Relaxed structures: Ti2HfCN2

One point defect at a time was put into Ti2HfCN2: N vacancy (site 2 of 2); Hf vacancy; Ti-on-Hf antisite. The perfect cell has 30 atoms. Its lattice was held, and the atoms relaxed.

A neutral N vacancy (site 2 of 2) in Ti2HfCN2 (Imm2), 30-atom cell, relaxed in r2SCAN (VASP):
29
Lattice="4.6533 2.1799 -4.6609 4.6533 2.1799 4.6609 6.2044 -4.3598 0" pbc="T T T"
N 9.31 -2.176 -3.109
Hf 9.306 0.01 -3.1
Hf 6.205 0.054 -3.115
N 6.207 2.163 -3.104
Ti 7.828 -2.189 -1.467
Ti 10.835 -2.187 -1.525
C 4.659 -0.003 -1.51
C 7.75 -0.017 -1.512
C 10.858 0 -1.478
Ti 7.756 2.18 -1.507
Ti 3.102 0 -0.066
Ti 6.211 0.008 -0.059
Ti 9.235 0.018 -0.079
Ti 12.481 -0.018 -0.079
N 6.204 -2.18 -0.047
N 9.303 -2.163 -0.034
N 6.209 2.182 -0.04
N 9.302 2.178 -0.04
Hf 4.653 2.125 1.546
Hf 7.756 -2.19 1.56
N 4.651 0.017 1.557
N 7.752 -0.004 1.552
Hf 7.756 2.18 1.564
C 9.312 -2.163 3.149
Ti 6.227 0.007 3.136
Ti 9.234 0.009 3.194
C 6.199 2.183 3.15
N 7.759 -0.017 4.627
Ti 4.647 2.172 4.601

A neutral Hf vacancy in Ti2HfCN2 (Imm2), 30-atom cell, relaxed in r2SCAN (VASP):
29
Lattice="4.6533 2.1799 -4.6609 4.6533 2.1799 4.6609 6.2044 -4.3598 0" pbc="T T T"
N 9.272 -2.2 -3.093
Hf 9.308 -0.056 -3.107
Hf 6.203 0.056 -3.107
N 6.239 2.2 -3.093
Ti 7.656 -2.251 -1.6
Ti 7.855 2.251 -1.6
C 4.649 0.022 -1.49
C 7.756 0 -1.501
C 10.862 -0.022 -1.49
Ti 4.653 2.18 -1.419
N 6.203 -2.207 -0.058
N 9.254 -2.179 -0.104
N 6.257 2.179 -0.104
N 9.308 2.207 -0.058
Ti 9.316 -0.07 0
Ti 12.323 -0.091 0.024
Ti 3.188 0.091 0.024
Ti 6.195 0.07 0
Hf 7.816 -2.19 1.558
N 4.665 -0.063 1.557
N 7.756 0 1.558
N 10.846 0.063 1.557
Hf 7.695 2.19 1.558
Ti 6.187 0.049 3.09
Ti 9.324 -0.049 3.09
C 9.273 -2.177 3.206
C 6.238 2.177 3.206
Ti 4.653 2.18 4.534
N 7.756 0 4.626

A neutral Ti-on-Hf antisite in Ti2HfCN2 (Imm2), 30-atom cell, relaxed in r2SCAN (VASP):
30
Lattice="4.6533 2.1799 -4.6609 4.6533 2.1799 4.6609 6.2044 -4.3598 0" pbc="T T T"
N 9.3 -2.175 -3.102
Hf 6.203 0.002 -3.102
Hf 9.308 -0.002 -3.102
N 6.211 2.175 -3.102
Ti 7.721 -2.198 -1.553
Ti 7.79 2.198 -1.553
C 4.651 0.002 -1.503
C 7.756 0 -1.499
C 10.86 -0.002 -1.503
Ti 4.653 2.18 -1.488
Ti 3.104 0.031 -0.05
Ti 12.407 -0.031 -0.05
N 6.203 -2.178 -0.042
N 9.331 -2.179 -0.021
Ti 6.191 0.032 -0.035
Ti 9.32 -0.032 -0.035
N 6.18 2.179 -0.021
N 9.308 2.178 -0.042
Hf 7.777 -2.185 1.554
N 4.645 0.033 1.56
N 7.756 0 1.555
N 10.866 -0.033 1.56
Ti 4.653 2.18 1.618
Hf 7.734 2.185 1.554
C 9.333 -2.181 3.134
Ti 6.197 0.014 3.122
Ti 9.314 -0.014 3.122
C 6.178 2.181 3.134
N 7.756 0 4.619
Ti 4.653 2.18 4.593

A neutral Ti-on-Hf antisite in Ti2HfCN2 (Imm2), 30-atom cell, relaxed in PBEsol (VASP):
30
Lattice="4.6197 2.1677 -4.6224 4.6197 2.1677 4.6224 6.1596 -4.3354 0" pbc="T T T"
N 9.234 -2.161 -3.076
Hf 6.159 -0.002 -3.083
Hf 9.24 0.002 -3.083
N 6.165 2.161 -3.076
Ti 7.67 -2.183 -1.54
C 4.617 0.002 -1.484
C 7.699 0 -1.479
C 10.782 -0.002 -1.484
Ti 4.62 2.168 -1.483
Ti 7.729 2.183 -1.54
N 6.159 -2.166 -0.052
N 9.24 2.166 -0.052
N 9.269 -2.167 -0.026
Ti 3.08 0.031 -0.038
Ti 6.146 0.031 -0.022
Ti 9.253 -0.031 -0.022
Ti 12.319 -0.031 -0.038
N 6.13 2.167 -0.026
Hf 7.719 -2.172 1.535
N 4.611 0.039 1.547
N 7.699 0 1.543
N 10.788 -0.039 1.547
Hf 7.68 2.172 1.535
Ti 4.62 2.168 1.592
C 9.27 -2.169 3.112
Ti 6.152 0.013 3.093
Ti 9.247 -0.013 3.093
C 6.129 2.169 3.112
N 7.699 0 4.569
Ti 4.62 2.168 4.57
